Relaxed structures: ScIn3N4

Biaxial strain was applied to ScIn3N4 in the (001) plane. Positive strain is tensile. Indices refer to the conventional cell of the ordered crystal (Cm). On the hexagonal axes of the simpler crystal in which In and Sc aren't told apart, (001) is of the type {10-11}. The atoms and the rest of the lattice relaxed, so that the only stress is the imposed one.

ScIn3N4 (Cm), relaxed in PBEsol (VASP):
{"group": "Cm", "cell": {"a": 12.798, "b": 3.532, "c": 6.1, "beta": 118.39}, "sites": [["In", "2a", 0.0015, 0, 0.3318], ["In", "2a", 0.2506, 0, 0.9181], ["In", "2a", 0.498, 0, 0.8322], ["N", "2a", 0.0585, 0, 0.7252], ["N", "2a", 0.0656, 0.5, 0.2303], ["N", "2a", 0.305, 0, 0.6324], ["N", "2a", 0.309, 0.5, 0.1498], ["Sc", "2a", 0.2518, 0.5, 0.4201]]}

ScIn3N4 (Cm), +0.8% biaxial strain in the (001) plane, relaxed in PBEsol (VASP):
{"group": "Cm", "cell": {"a": 12.77, "b": 3.56, "c": 6.072, "beta": 117.69}, "sites": [["In", "2a", 0.0011, 0, 0.6722], ["In", "2a", 0.2504, 0, 0.5829], ["In", "2a", 0.4981, 0, 0.1653], ["N", "2a", 0.0587, 0, 0.3904], ["N", "2a", 0.0657, 0.5, 0.8988], ["N", "2a", 0.3053, 0, 0.9788], ["N", "2a", 0.309, 0.5, 0.4686], ["Sc", "2a", 0.2516, 0.5, 0.0831]]}

ScIn3N4 (Cm), +1.6% biaxial strain in the (001) plane, relaxed in PBEsol (VASP):
{"group": "Cm", "cell": {"a": 12.727, "b": 3.589, "c": 6.044, "beta": 116.86}, "sites": [["In", "2a", 0.0008, 0, 0.6732], ["In", "2a", 0.2502, 0, 0.5827], ["In", "2a", 0.4981, 0, 0.1667], ["N", "2a", 0.0589, 0, 0.389], ["N", "2a", 0.0658, 0.5, 0.8968], ["N", "2a", 0.3056, 0, 0.98], ["N", "2a", 0.3091, 0.5, 0.469], ["Sc", "2a", 0.2515, 0.5, 0.0827]]}

ScIn3N4 (Cm), +2.4% biaxial strain in the (001) plane, relaxed in PBEsol (VASP):
{"group": "Cm", "cell": {"a": 12.683, "b": 3.617, "c": 6.017, "beta": 116.02}, "sites": [["In", "2a", 0.0005, 0, 0.6742], ["In", "2a", 0.2501, 0, 0.5826], ["In", "2a", 0.498, 0, 0.168], ["N", "2a", 0.0591, 0, 0.3874], ["N", "2a", 0.0659, 0.5, 0.8947], ["N", "2a", 0.3059, 0, 0.9812], ["N", "2a", 0.3092, 0.5, 0.4695], ["Sc", "2a", 0.2513, 0.5, 0.0824]]}

ScIn3N4 (Cm), +2.4% biaxial strain in the (001) plane, other dimensions held, relaxed in PBEsol (VASP):
{"group": "Cm", "cell": {"a": 12.904, "b": 3.617, "c": 6.133, "beta": 117.31}, "sites": [["In", "2a", 0.0008, 0, 0.672], ["In", "2a", 0.2503, 0, 0.5832], ["In", "2a", 0.4982, 0, 0.1658], ["N", "2a", 0.0589, 0, 0.3899], ["N", "2a", 0.0658, 0.5, 0.8979], ["N", "2a", 0.3056, 0, 0.98], ["N", "2a", 0.309, 0.5, 0.4684], ["Sc", "2a", 0.2514, 0.5, 0.0829]]}
